Computed properties of Hf2MoSe6 (C2/m)

This crystal was built from Hf2TiSe6 (C2/m) by replacing Ti by Mo.

We optimised the atoms and lattice with plane-wave r2SCAN+rVV10 in VASP, keeping the symmetry. We then ran the hybrid HSE06 (VASP) and SOGGA (VASP) on the result. For comparison we relaxed it with rev-vdW-DF2 (VASP).

Computing times, on virtual CPUs of a shared AMD EPYC server
Method | k-points | One run
r2SCAN+rVV10 (VASP) | 8×4×8 | 14 min on 16 CPUs
rev-vdW-DF2 (VASP) | 8×4×8 | 5.1 min on 16 CPUs
SOGGA (VASP) | 8×4×8 | 12 min on 4 CPUs
HSE06 (VASP) | 8×4×8 | 3.8 h on 16 CPUs
One run is the wall time to compute the 9-atom cell from scratch, at fixed geometry with those k-points, plus any analysis of its bands, orbitals and charges, which differs between methods. HSE06 (VASP) takes its exact exchange from every second k-point along each axis.

A machine-learned potential finds that this structure, once disturbed, distorts and gains at least 28 meV per atom. r2SCAN+rVV10 tends to overstate a metal's moments. HSE06 tends to make a metal's bands too wide and its moments too large, so a GGA is often nearer to measurement. SOGGA is a GGA for solids, which keeps the gradient expansion to second order. The density of states is a broadened average over interpolated bands, and can be 20% or more from the value at the Fermi level itself. The spins were started parallel, and another order may lie lower.

data_Hf2MoSe6
_symmetry_space_group_name_H-M 'C2/m'
_symmetry_Int_Tables_number 12
_cell_length_a 16.537
_cell_length_b 3.683
_cell_length_c 7.618
_cell_angle_alpha 90
_cell_angle_beta 107.07
_cell_angle_gamma 90
loop_
_atom_site_label
_atom_site_fract_x
_atom_site_fract_y
_atom_site_fract_z
Mo1 0 0 0
Se1 0.1644 0 0.0773
Se2 0.1667 0 0.5796
Se3 0.4975 0 0.2405
Hf1 0.6634 0 0.3253

Property | Method and value
Formation energy (eV/atom) | r2SCAN+rVV10 gives −1.149, rev-vdW-DF2 gives −0.972
Spin moment per atom (μB) | r2SCAN+rVV10 gives 0.23, HSE06 gives 0.22, rev-vdW-DF2 gives 0.10, SOGGA gives 0.16
Volume per atom (Å³) | r2SCAN+rVV10 gives 24.64, rev-vdW-DF2 gives 23.57
Density of states at E_F (states/eV per atom) | r2SCAN+rVV10 gives 0.35, HSE06 gives 0.12, rev-vdW-DF2 gives 0.56, SOGGA gives 0.50

It has no band gap in r2SCAN+rVV10, and the states at the Fermi level are mainly Mo d and Se p. It has none in HSE06 either.